Relaxed structures: In5Al3P8

The Al and In atoms of In5Al3P8 were arranged in different patterns on the sites that they share. All patterns used one cell of 16 atoms with 8 of these sites, and the atoms and the lattice relaxed.

In5Al3P8 (R3m), R3m order with 38% unlike pairs, relaxed in PBEsol:
{"group": "R3m", "cell": {"a": 4.046, "c": 79.357}, "sites": [["Al", "3a", 0, 0, 0.4978], ["Al", "3a", 0, 0, 0.6234], ["Al", "3a", 0, 0, 0.749], ["In", "3a", 0, 0, 0.1232], ["In", "3a", 0, 0, 0.2488], ["In", "3a", 0, 0, 0.3744], ["In", "3a", 0, 0, 0.872], ["In", "3a", 0, 0, 0.9976], ["P", "3a", 0, 0, 0.091], ["P", "3a", 0, 0, 0.2169], ["P", "3a", 0, 0, 0.3425], ["P", "3a", 0, 0, 0.4681], ["P", "3a", 0, 0, 0.5937], ["P", "3a", 0, 0, 0.7193], ["P", "3a", 0, 0, 0.8398], ["P", "3a", 0, 0, 0.9654]]}

In5Al3P8 (R3m), R3m order with 12% unlike pairs, relaxed in PBEsol:
{"group": "R3m", "cell": {"a": 4.046, "c": 79.452}, "sites": [["Al", "3a", 0, 0, 0.2488], ["Al", "3a", 0, 0, 0.5046], ["Al", "3a", 0, 0, 0.8767], ["In", "3a", 0, 0, 0.1303], ["In", "3a", 0, 0, 0.3768], ["In", "3a", 0, 0, 0.6233], ["In", "3a", 0, 0, 0.7535], ["In", "3a", 0, 0, 0], ["P", "3a", 0, 0, 0.0319], ["P", "3a", 0, 0, 0.1624], ["P", "3a", 0, 0, 0.2784], ["P", "3a", 0, 0, 0.4087], ["P", "3a", 0, 0, 0.5345], ["P", "3a", 0, 0, 0.6551], ["P", "3a", 0, 0, 0.7854], ["P", "3a", 0, 0, 0.9066]]}
